Mn3Fe4Co (Pmm2)

This crystal was modelled from Mn3Fe5 (Pmm2) by replacing 20% of the Fe by Co in an ordered pattern.

PBEsol: plane-wave DFT (our DFT code), gave the structure
MACE-MPA-0: machine-learned potential, relaxed for itself

Computing times, on virtual CPUs of a shared AMD EPYC server
Method | k-points | One run
PBEsol (our DFT code) | 15×9×4 | 90 s on 2 CPUs
r2SCAN (our DFT code) | 15×9×4 | 91 s on 2 CPUs
MACE-MPA-0 | n/a | under 1 s on 1 CPU
PBEsol+DMFT (w2dynamics) | 16×10×6 | not given
One run is the wall time to compute the 8-atom cell from scratch, at fixed geometry with those k-points, plus any analysis of its bands, orbitals and charges, which differs between methods. DMFT's k-points and times are for primitive cells, which can have fewer atoms, and one run covers its bands and all the iterations of its loop.

The formation energy's elemental references include antiferromagnetic fcc Mn. The spins were started parallel, and another order may lie lower.

The crystal is orthorhombic (Pmm2). Its primitive cell in fractional coordinates:
a, b, c = 2.432, 3.88, 8.508 Å; α, β, γ = 90°, 90°, 90°
Mn 0 0 0.9988
Mn 0 0.5 0.1628
Mn 0.5 0 0.2532
Co 0 0 0.4986
Fe 0 0.5 0.6657
Fe 0.5 0 0.7502
Fe 0.5 0.5 0.416
Fe 0.5 0.5 0.9147

Property | Method and value
Formation energy (eV/atom) | MACE-MPA-0 gives 0.041
Volume per atom (Å³) | MACE-MPA-0 gives 10.68
Bulk modulus (GPa) | MACE-MPA-0 gives 149

The force field MEAM disagrees on the volume per atom, giving 11.89 Å³. PBEsol in the program GPAW has no result, as it didn't converge within the allowed steps. r2SCAN in the program GPAW has no result, as it didn't converge within the allowed steps. Dynamical mean-field theory (PBEsol+DMFT in w2dynamics; U = 7.3 eV and J = 0.88 eV on Co d; U = 6.6 eV and J = 0.82 eV on Fe d; U = 6 eV and J = 0.76 eV on Mn d) describes the paramagnet at 600 K. Such results depend on U and J. The paramagnet is a Fermi liquid. It has a mass enhancement of 1.5 and no large unscreened d moment.

At 0 K, PBEsol finds no imaginary vibration at the zone centre.